Relaxed structures: Ga2AsSb

A uniaxial stress strained Ga2AsSb along [11-20]. Positive strain is tensile. The atoms and the rest of the lattice relaxed, so that the only stress is the imposed one.

Ga2AsSb (P3m1), relaxed in WC (GPAW):
{"group": "P3m1", "cell": {"a": 4.166, "c": 13.713}, "sites": [["As", "1b", "1/3", "2/3", 0.1809], ["As", "1c", "2/3", "1/3", 0.9443], ["Ga", "1b", "1/3", "2/3", 0.5006], ["Ga", "1b", "1/3", "2/3", 0.9997], ["Ga", "1c", "2/3", "1/3", 0.2357], ["Ga", "1c", "2/3", "1/3", 0.7643], ["Sb", "1b", "1/3", "2/3", 0.6928], ["Sb", "1c", "2/3", "1/3", 0.4297]]}

Ga2AsSb (P3m1), relaxed in r2SCAN+D3(BJ) (our DFT code):
{"group": "P3m1", "cell": {"a": 4.143, "c": 13.665}, "sites": [["As", "1b", "1/3", "2/3", 0.1804], ["As", "1c", "2/3", "1/3", 0.9439], ["Ga", "1b", "1/3", "2/3", 0.5007], ["Ga", "1b", "1/3", "2/3", 0], ["Ga", "1c", "2/3", "1/3", 0.2356], ["Ga", "1c", "2/3", "1/3", 0.7647], ["Sb", "1b", "1/3", "2/3", 0.693], ["Sb", "1c", "2/3", "1/3", 0.4296]]}

Ga2AsSb (P3m1), relaxed in MS1 (VASP):
{"group": "P3m1", "cell": {"a": 4.176, "c": 13.766}, "sites": [["As", "1b", "1/3", "2/3", 0.1809], ["As", "1c", "2/3", "1/3", 0.9453], ["Ga", "1b", "1/3", "2/3", 0.0012], ["Ga", "1b", "1/3", "2/3", 0.499], ["Ga", "1c", "2/3", "1/3", 0.2338], ["Ga", "1c", "2/3", "1/3", 0.7661], ["Sb", "1b", "1/3", "2/3", 0.693], ["Sb", "1c", "2/3", "1/3", 0.4288]]}

Ga2AsSb (P3m1), relaxed in HSE06 (our DFT code):
{"group": "P3m1", "cell": {"a": 4.169, "c": 13.735}, "sites": [["As", "1b", "1/3", "2/3", 0.1804], ["As", "1c", "2/3", "1/3", 0.9434], ["Ga", "1b", "1/3", "2/3", 0.5005], ["Ga", "1b", "1/3", "2/3", 0.9997], ["Ga", "1c", "2/3", "1/3", 0.237], ["Ga", "1c", "2/3", "1/3", 0.7633], ["Sb", "1b", "1/3", "2/3", 0.6932], ["Sb", "1c", "2/3", "1/3", 0.4305]]}

Ga2AsSb (P3m1), relaxed in HISS (our DFT code):
{"group": "P3m1", "cell": {"a": 4.138, "c": 13.652}, "sites": [["As", "1b", "1/3", "2/3", 0.1803], ["As", "1c", "2/3", "1/3", 0.9433], ["Ga", "1b", "1/3", "2/3", 0.5006], ["Ga", "1b", "1/3", "2/3", 0.9998], ["Ga", "1c", "2/3", "1/3", 0.237], ["Ga", "1c", "2/3", "1/3", 0.7634], ["Sb", "1b", "1/3", "2/3", 0.6931], ["Sb", "1c", "2/3", "1/3", 0.4305]]}

Ga2AsSb (P3m1), relaxed in LDA (CP2K):
{"group": "P3m1", "cell": {"a": 4.124, "c": 13.579}, "sites": [["As", "1b", "1/3", "2/3", 0.1806], ["As", "1c", "2/3", "1/3", 0.9442], ["Ga", "1b", "1/3", "2/3", 0.5007], ["Ga", "1b", "1/3", "2/3", 0.9996], ["Ga", "1c", "2/3", "1/3", 0.2356], ["Ga", "1c", "2/3", "1/3", 0.7645], ["Sb", "1b", "1/3", "2/3", 0.693], ["Sb", "1c", "2/3", "1/3", 0.4298]]}

Ga2AsSb (P3m1), -1.2% uniaxial strain along [11-20], relaxed in r2SCAN (our DFT code):
{"group": "Cm", "cell": {"a": 7.247, "b": 4.115, "c": 13.753, "beta": 90.01}, "sites": [["As", "2a", 0.1648, 0.5, 0.8199], ["As", "2a", 0.3353, 0, 0.0563], ["Ga", "2a", 0.1656, 0.5, 0.4991], ["Ga", "2a", 0.1672, 0.5, 0], ["Ga", "2a", 0.3327, 0, 0.7641], ["Ga", "2a", 0.3346, 0, 0.2352], ["Sb", "2a", 0.1651, 0.5, 0.307], ["Sb", "2a", 0.3347, 0, 0.5703]]}

Ga2AsSb (P3m1), -1.2% uniaxial strain along [11-20], relaxed in PBEsol (our DFT code):
{"group": "Cm", "cell": {"a": 7.229, "b": 4.106, "c": 13.702, "beta": 90.01}, "sites": [["As", "2a", 0.1645, 0.5, 0.8197], ["As", "2a", 0.3355, 0, 0.0557], ["Ga", "2a", 0.166, 0.5, 0.499], ["Ga", "2a", 0.1674, 0.5, 0.0002], ["Ga", "2a", 0.3326, 0, 0.7648], ["Ga", "2a", 0.3341, 0, 0.2347], ["Sb", "2a", 0.165, 0.5, 0.3071], ["Sb", "2a", 0.3349, 0, 0.5708]]}

Ga2AsSb (P3m1), -1.2% uniaxial strain along [11-20], relaxed in r2SCAN+D3(BJ) (our DFT code):
{"group": "Cm", "cell": {"a": 7.207, "b": 4.093, "c": 13.687, "beta": 90.01}, "sites": [["As", "2a", 0.1648, 0.5, 0.8199], ["As", "2a", 0.3352, 0, 0.0562], ["Ga", "2a", 0.1655, 0.5, 0.499], ["Ga", "2a", 0.1671, 0.5, 0.9999], ["Ga", "2a", 0.3328, 0, 0.7642], ["Ga", "2a", 0.3346, 0, 0.2351], ["Sb", "2a", 0.1653, 0.5, 0.3072], ["Sb", "2a", 0.3347, 0, 0.5706]]}

Ga2AsSb (P3m1), -1.2% uniaxial strain along [11-20], relaxed in MS1 (VASP):
{"group": "Cm", "cell": {"a": 7.251, "b": 4.126, "c": 13.8, "beta": 90.01}, "sites": [["As", "2a", 0.1681, 0.5, 0.8205], ["As", "2a", 0.3316, 0, 0.0563], ["Ga", "2a", 0.1634, 0.5, 0.001], ["Ga", "2a", 0.1667, 0.5, 0.4978], ["Ga", "2a", 0.3333, 0, 0.2343], ["Ga", "2a", 0.3367, 0, 0.7651], ["Sb", "2a", 0.1647, 0.5, 0.3065], ["Sb", "2a", 0.3354, 0, 0.5705]]}

Ga2AsSb (P3m1), -1.2% uniaxial strain along [11-20], relaxed in HSE06 (our DFT code):
{"group": "Cm", "cell": {"a": 7.238, "b": 4.12, "c": 13.757, "beta": 90.0}, "sites": [["As", "2a", 0.1648, 0.5, 0.1802], ["As", "2a", 0.3349, 0, 0.9432], ["Ga", "2a", 0.1673, 0.5, 0.9999], ["Ga", "2a", 0.1674, 0.5, 0.5008], ["Ga", "2a", 0.3326, 0, 0.2372], ["Ga", "2a", 0.3326, 0, 0.7635], ["Sb", "2a", 0.165, 0.5, 0.6929], ["Sb", "2a", 0.3354, 0, 0.4303]]}

Ga2AsSb (P3m1), -1.2% uniaxial strain along [11-20], relaxed in HISS (our DFT code):
{"group": "Cm", "cell": {"a": 7.186, "b": 4.089, "c": 13.671, "beta": 90.0}, "sites": [["As", "2a", 0.1646, 0.5, 0.1801], ["As", "2a", 0.335, 0, 0.9431], ["Ga", "2a", 0.1673, 0.5, 0], ["Ga", "2a", 0.1675, 0.5, 0.5008], ["Ga", "2a", 0.3323, 0, 0.2371], ["Ga", "2a", 0.3328, 0, 0.7637], ["Sb", "2a", 0.1648, 0.5, 0.6929], ["Sb", "2a", 0.3356, 0, 0.4302]]}

Ga2AsSb (P3m1), -1.2% uniaxial strain along [11-20], relaxed in LDA (CP2K):
{"group": "Cm", "cell": {"a": 7.174, "b": 4.075, "c": 13.599, "beta": 90.01}, "sites": [["As", "2a", 0.1645, 0.5, 0.8195], ["As", "2a", 0.3354, 0, 0.0559], ["Ga", "2a", 0.1663, 0.5, 0.4991], ["Ga", "2a", 0.1672, 0.5, 0.0002], ["Ga", "2a", 0.3326, 0, 0.7643], ["Ga", "2a", 0.334, 0, 0.2352], ["Sb", "2a", 0.1649, 0.5, 0.3071], ["Sb", "2a", 0.3352, 0, 0.5705]]}

Ga2AsSb (P3m1), +1.2% uniaxial strain along [11-20], relaxed in r2SCAN (our DFT code):
{"group": "Cm", "cell": {"a": 7.182, "b": 4.215, "c": 13.715, "beta": 90.01}, "sites": [["As", "2a", 0.1688, 0.5, 0.0561], ["As", "2a", 0.3315, 0, 0.8196], ["Ga", "2a", 0.166, 0.5, 0.7645], ["Ga", "2a", 0.1677, 0.5, 0.2355], ["Ga", "2a", 0.3322, 0, 0.4995], ["Ga", "2a", 0.3341, 0, 0.0003], ["Sb", "2a", 0.168, 0.5, 0.5699], ["Sb", "2a", 0.3316, 0, 0.3067]]}

Ga2AsSb (P3m1), +1.2% uniaxial strain along [11-20], relaxed in PBEsol (our DFT code):
{"group": "Cm", "cell": {"a": 7.166, "b": 4.205, "c": 13.659, "beta": 90.01}, "sites": [["As", "2a", 0.169, 0.5, 0.0554], ["As", "2a", 0.3311, 0, 0.8193], ["Ga", "2a", 0.1657, 0.5, 0.765], ["Ga", "2a", 0.1672, 0.5, 0.2352], ["Ga", "2a", 0.3328, 0, 0.4995], ["Ga", "2a", 0.3342, 0, 0.0005], ["Sb", "2a", 0.1685, 0.5, 0.5703], ["Sb", "2a", 0.3314, 0, 0.3067]]}

Ga2AsSb (P3m1), +1.2% uniaxial strain along [11-20], relaxed in r2SCAN+D3(BJ) (our DFT code):
{"group": "Cm", "cell": {"a": 7.141, "b": 4.193, "c": 13.645, "beta": 90.01}, "sites": [["As", "2a", 0.169, 0.5, 0.0559], ["As", "2a", 0.3314, 0, 0.8194], ["Ga", "2a", 0.1661, 0.5, 0.7646], ["Ga", "2a", 0.1678, 0.5, 0.2355], ["Ga", "2a", 0.332, 0, 0.4995], ["Ga", "2a", 0.3342, 0, 0.0001], ["Sb", "2a", 0.168, 0.5, 0.5702], ["Sb", "2a", 0.3315, 0, 0.3068]]}

Ga2AsSb (P3m1), +1.2% uniaxial strain along [11-20], relaxed in HSE06 (our DFT code):
{"group": "Cm", "cell": {"a": 7.201, "b": 4.22, "c": 13.711, "beta": 90.01}, "sites": [["As", "2a", 0.1683, 0.5, 0.9435], ["As", "2a", 0.3313, 0, 0.1806], ["Ga", "2a", 0.1657, 0.5, 0.2368], ["Ga", "2a", 0.1666, 0.5, 0.7631], ["Ga", "2a", 0.3338, 0, 0.5003], ["Ga", "2a", 0.3339, 0, 0.9995], ["Sb", "2a", 0.1687, 0.5, 0.4308], ["Sb", "2a", 0.3318, 0, 0.6934]]}

Ga2AsSb (P3m1), +1.2% uniaxial strain along [11-20], relaxed in HISS (our DFT code):
{"group": "Cm", "cell": {"a": 7.146, "b": 4.188, "c": 13.629, "beta": 90.01}, "sites": [["As", "2a", 0.1683, 0.5, 0.0566], ["As", "2a", 0.331, 0, 0.8196], ["Ga", "2a", 0.1654, 0.5, 0.7631], ["Ga", "2a", 0.1666, 0.5, 0.2368], ["Ga", "2a", 0.3339, 0, 0.0004], ["Ga", "2a", 0.334, 0, 0.4996], ["Sb", "2a", 0.1689, 0.5, 0.5692], ["Sb", "2a", 0.3319, 0, 0.3067]]}

Ga2AsSb (P3m1), +1.2% uniaxial strain along [11-20], relaxed in LDA (CP2K):
{"group": "Cm", "cell": {"a": 7.112, "b": 4.174, "c": 13.558, "beta": 90.01}, "sites": [["As", "2a", 0.1689, 0.5, 0.0557], ["As", "2a", 0.3311, 0, 0.8192], ["Ga", "2a", 0.1658, 0.5, 0.7645], ["Ga", "2a", 0.1672, 0.5, 0.2358], ["Ga", "2a", 0.3329, 0, 0.4996], ["Ga", "2a", 0.3341, 0, 0.0005], ["Sb", "2a", 0.1685, 0.5, 0.57], ["Sb", "2a", 0.3315, 0, 0.3068]]}

Ga2AsSb (P3m1), +2.4% uniaxial strain along [11-20], relaxed in r2SCAN (our DFT code):
{"group": "Cm", "cell": {"a": 7.155, "b": 4.265, "c": 13.696, "beta": 90.02}, "sites": [["As", "2a", 0.1708, 0.5, 0.056], ["As", "2a", 0.3294, 0, 0.8194], ["Ga", "2a", 0.1651, 0.5, 0.7645], ["Ga", "2a", 0.1677, 0.5, 0.2359], ["Ga", "2a", 0.3323, 0, 0.4997], ["Ga", "2a", 0.3349, 0, 0.0003], ["Sb", "2a", 0.1701, 0.5, 0.5696], ["Sb", "2a", 0.3297, 0, 0.3065]]}

Ga2AsSb (P3m1), +2.4% uniaxial strain along [11-20], relaxed in PBEsol (our DFT code):
{"group": "Cm", "cell": {"a": 7.138, "b": 4.255, "c": 13.636, "beta": 90.01}, "sites": [["As", "2a", 0.1712, 0.5, 0.0553], ["As", "2a", 0.3286, 0, 0.8191], ["Ga", "2a", 0.1646, 0.5, 0.7651], ["Ga", "2a", 0.167, 0.5, 0.2355], ["Ga", "2a", 0.3332, 0, 0.4998], ["Ga", "2a", 0.3351, 0, 0.0007], ["Sb", "2a", 0.1708, 0.5, 0.57], ["Sb", "2a", 0.3293, 0, 0.3065]]}

Ga2AsSb (P3m1), +2.4% uniaxial strain along [11-20], relaxed in WC (GPAW):
{"group": "Cm", "cell": {"a": 7.155, "b": 4.266, "c": 13.666, "beta": 90.01}, "sites": [["As", "2a", 0.1714, 0.5, 0.0554], ["As", "2a", 0.3284, 0, 0.8187], ["Ga", "2a", 0.1645, 0.5, 0.7645], ["Ga", "2a", 0.1669, 0.5, 0.2362], ["Ga", "2a", 0.3334, 0, 0.4999], ["Ga", "2a", 0.3352, 0, 0.0006], ["Sb", "2a", 0.171, 0.5, 0.5698], ["Sb", "2a", 0.3292, 0, 0.3068]]}

Ga2AsSb (P3m1), +2.4% uniaxial strain along [11-20], relaxed in r2SCAN+D3(BJ) (our DFT code):
{"group": "Cm", "cell": {"a": 7.115, "b": 4.242, "c": 13.62, "beta": 90.02}, "sites": [["As", "2a", 0.171, 0.5, 0.0557], ["As", "2a", 0.3292, 0, 0.8192], ["Ga", "2a", 0.1651, 0.5, 0.7648], ["Ga", "2a", 0.1677, 0.5, 0.2358], ["Ga", "2a", 0.3323, 0, 0.4998], ["Ga", "2a", 0.335, 0, 0.0002], ["Sb", "2a", 0.1702, 0.5, 0.5699], ["Sb", "2a", 0.3295, 0, 0.3066]]}

Ga2AsSb (P3m1), +2.4% uniaxial strain along [11-20], relaxed in HSE06 (our DFT code):
{"group": "Cm", "cell": {"a": 7.178, "b": 4.27, "c": 13.692, "beta": 90.02}, "sites": [["As", "2a", 0.17, 0.5, 0.9434], ["As", "2a", 0.3293, 0, 0.1807], ["Ga", "2a", 0.1647, 0.5, 0.237], ["Ga", "2a", 0.166, 0.5, 0.7625], ["Ga", "2a", 0.3345, 0, 0.5], ["Ga", "2a", 0.3347, 0, 0.9995], ["Sb", "2a", 0.1709, 0.5, 0.4312], ["Sb", "2a", 0.3298, 0, 0.6935]]}

Ga2AsSb (P3m1), +2.4% uniaxial strain along [11-20], relaxed in HISS (our DFT code):
{"group": "Cm", "cell": {"a": 7.122, "b": 4.238, "c": 13.613, "beta": 90.02}, "sites": [["As", "2a", 0.1701, 0.5, 0.0566], ["As", "2a", 0.3289, 0, 0.8195], ["Ga", "2a", 0.1644, 0.5, 0.763], ["Ga", "2a", 0.1666, 0.5, 0.2371], ["Ga", "2a", 0.3343, 0, 0.4998], ["Ga", "2a", 0.3346, 0, 0.0006], ["Sb", "2a", 0.171, 0.5, 0.5689], ["Sb", "2a", 0.3301, 0, 0.3065]]}

Ga2AsSb (P3m1), +2.4% uniaxial strain along [11-20], relaxed in LDA (CP2K):
{"group": "Cm", "cell": {"a": 7.085, "b": 4.223, "c": 13.535, "beta": 90.01}, "sites": [["As", "2a", 0.171, 0.5, 0.0556], ["As", "2a", 0.3288, 0, 0.819], ["Ga", "2a", 0.1648, 0.5, 0.7646], ["Ga", "2a", 0.167, 0.5, 0.236], ["Ga", "2a", 0.3333, 0, 0.4998], ["Ga", "2a", 0.3349, 0, 0.0007], ["Sb", "2a", 0.1708, 0.5, 0.5697], ["Sb", "2a", 0.3294, 0, 0.3066]]}

Ga2AsSb (P3m1), +2.4% uniaxial strain along [11-20], other dimensions held, relaxed in r2SCAN (our DFT code):
{"group": "Cm", "cell": {"a": 7.214, "b": 4.265, "c": 13.735, "beta": 90.0}, "sites": [["As", "2a", 0.1696, 0.5, 0.944], ["As", "2a", 0.3306, 0, 0.1806], ["Ga", "2a", 0.1655, 0.5, 0.2353], ["Ga", "2a", 0.1675, 0.5, 0.7642], ["Ga", "2a", 0.3325, 0, 0.5002], ["Ga", "2a", 0.3346, 0, 0.9996], ["Sb", "2a", 0.169, 0.5, 0.4304], ["Sb", "2a", 0.3307, 0, 0.6936]]}

Ga2AsSb (P3m1), +2.4% uniaxial strain along [11-20], other dimensions held, relaxed in PBEsol (our DFT code):
{"group": "Cm", "cell": {"a": 7.197, "b": 4.255, "c": 13.681, "beta": 90.0}, "sites": [["As", "2a", 0.1699, 0.5, 0.9446], ["As", "2a", 0.3301, 0, 0.1809], ["Ga", "2a", 0.1653, 0.5, 0.2349], ["Ga", "2a", 0.1672, 0.5, 0.7644], ["Ga", "2a", 0.3329, 0, 0.5002], ["Ga", "2a", 0.3347, 0, 0.9993], ["Sb", "2a", 0.1694, 0.5, 0.4302], ["Sb", "2a", 0.3305, 0, 0.6936]]}

Ga2AsSb (P3m1), +2.4% uniaxial strain along [11-20], other dimensions held, relaxed in r2SCAN+D3(BJ) (our DFT code):
{"group": "Cm", "cell": {"a": 7.176, "b": 4.242, "c": 13.665, "beta": 90.0}, "sites": [["As", "2a", 0.1698, 0.5, 0.9442], ["As", "2a", 0.3305, 0, 0.1807], ["Ga", "2a", 0.1656, 0.5, 0.2353], ["Ga", "2a", 0.1676, 0.5, 0.7642], ["Ga", "2a", 0.3323, 0, 0.5002], ["Ga", "2a", 0.3345, 0, 0.9996], ["Sb", "2a", 0.169, 0.5, 0.4303], ["Sb", "2a", 0.3307, 0, 0.6935]]}

Ga2AsSb (P3m1), +2.4% uniaxial strain along [11-20], other dimensions held, relaxed in HSE06 (our DFT code):
{"group": "Cm", "cell": {"a": 7.222, "b": 4.27, "c": 13.734, "beta": 90.0}, "sites": [["As", "2a", 0.1694, 0.5, 0.9434], ["As", "2a", 0.3304, 0, 0.1808], ["Ga", "2a", 0.1653, 0.5, 0.2369], ["Ga", "2a", 0.1659, 0.5, 0.7626], ["Ga", "2a", 0.3342, 0, 0.5], ["Ga", "2a", 0.3346, 0, 0.9995], ["Sb", "2a", 0.1699, 0.5, 0.4313], ["Sb", "2a", 0.3304, 0, 0.6936]]}

Ga2AsSb (P3m1), +2.4% uniaxial strain along [11-20], other dimensions held, relaxed in HISS (our DFT code):
{"group": "Cm", "cell": {"a": 7.168, "b": 4.238, "c": 13.652, "beta": 90.0}, "sites": [["As", "2a", 0.1692, 0.5, 0.9434], ["As", "2a", 0.3301, 0, 0.1806], ["Ga", "2a", 0.165, 0.5, 0.2369], ["Ga", "2a", 0.1664, 0.5, 0.7628], ["Ga", "2a", 0.3342, 0, 0.5001], ["Ga", "2a", 0.3344, 0, 0.9994], ["Sb", "2a", 0.17, 0.5, 0.4312], ["Sb", "2a", 0.3308, 0, 0.6936]]}

Ga2AsSb (P3m1), +2.4% uniaxial strain along [11-20], other dimensions held, relaxed in LDA (CP2K):
{"group": "Cm", "cell": {"a": 7.143, "b": 4.223, "c": 13.577, "beta": 90.0}, "sites": [["As", "2a", 0.1698, 0.5, 0.9443], ["As", "2a", 0.3302, 0, 0.181], ["Ga", "2a", 0.1654, 0.5, 0.2354], ["Ga", "2a", 0.1672, 0.5, 0.7639], ["Ga", "2a", 0.333, 0, 0.5001], ["Ga", "2a", 0.3345, 0, 0.9993], ["Sb", "2a", 0.1694, 0.5, 0.4305], ["Sb", "2a", 0.3306, 0, 0.6935]]}
